SrAgGa3 (I4mm)

This crystal was modelled from BaAgGa3 (I4mm) by replacing Ba by Sr.

Method
We optimised the atoms and lattice with plane-wave PBEsol in VASP, keeping the symmetry. For comparison we relaxed it with the machine-learned potential PET-OMat-S, r2SCAN (VASP) and SCAN+rVV10 (VASP).

Computing times, on virtual CPUs of a shared Intel Xeon server
Method | k-points | One run
PBEsol (VASP) | 9×9×9 | 51 s on 2 CPUs
r2SCAN (VASP) | 9×9×9 | 2.4 min on 2 CPUs
SCAN+rVV10 (VASP) | 9×9×9 | 2.3 min on 4 CPUs
RPA@r2SCAN (VASP) | n/a | 3.6 h on 16 CPUs
PET-OMat-S | n/a | under 1 s on 1 CPU
One run is the wall time to compute the 5-atom cell from scratch, at fixed geometry with those k-points, plus any analysis of its bands, orbitals and charges, which differs between methods. The RPA's time for a cell covers about twenty starts of its program, on the primitive cell and several k-meshes, which count as one run.

SCAN+rVV10 is the meta-GGA SCAN with nonlocal correlation for dispersion forces. The density of states is a broadened average over interpolated bands, and can be 20% or more from the value at the Fermi level itself.

Properties
Property | Method and value
Formation energy (eV/atom) | PBEsol gives −0.402, PET-OMat-S gives −0.372, r2SCAN gives −0.411, SCAN+rVV10 gives −0.448
Volume per atom (Å³) | PBEsol gives 20.85, PET-OMat-S gives 22.26, r2SCAN gives 21.31, SCAN+rVV10 gives 20.82
Bulk modulus (GPa) | PET-OMat-S gives 49
Density of states at E_F (states/eV per atom) | PBEsol gives 0.34, r2SCAN gives 0.33, SCAN+rVV10 gives 0.32
Shear modulus (GPa) | PET-OMat-S gives 21
Debye temperature from elasticity (K) | PET-OMat-S gives 219
Highest phonon at Γ (cm⁻¹) | PET-OMat-S gives 170

It has no band gap in PBEsol.

Stability
At 0 K, PBEsol in the program GPAW finds no imaginary vibration at the zone centre. The RPA's numerical error is about 5 meV per atom in a crystal with a clear gap and 15 in one without, or at times three times that, so it doesn't resolve smaller differences. In RPA@r2SCAN (VASP), at the PBEsol geometry and so with some strain energy, this crystal's formation energy from the elements is −0.373 eV/atom.

Structure
data_SrAgGa3
_symmetry_space_group_name_H-M 'I4mm'
_symmetry_Int_Tables_number 107
_cell_length_a 4.313
_cell_length_b 4.313
_cell_length_c 11.207
_cell_angle_alpha 90
_cell_angle_beta 90
_cell_angle_gamma 90
loop_
_atom_site_label
_atom_site_fract_x
_atom_site_fract_y
_atom_site_fract_z
Ga1 0 0 0.3897
Ga2 0 0.5 0.2535
Ag1 0 0 0.6193
Sr1 0 0 0.9996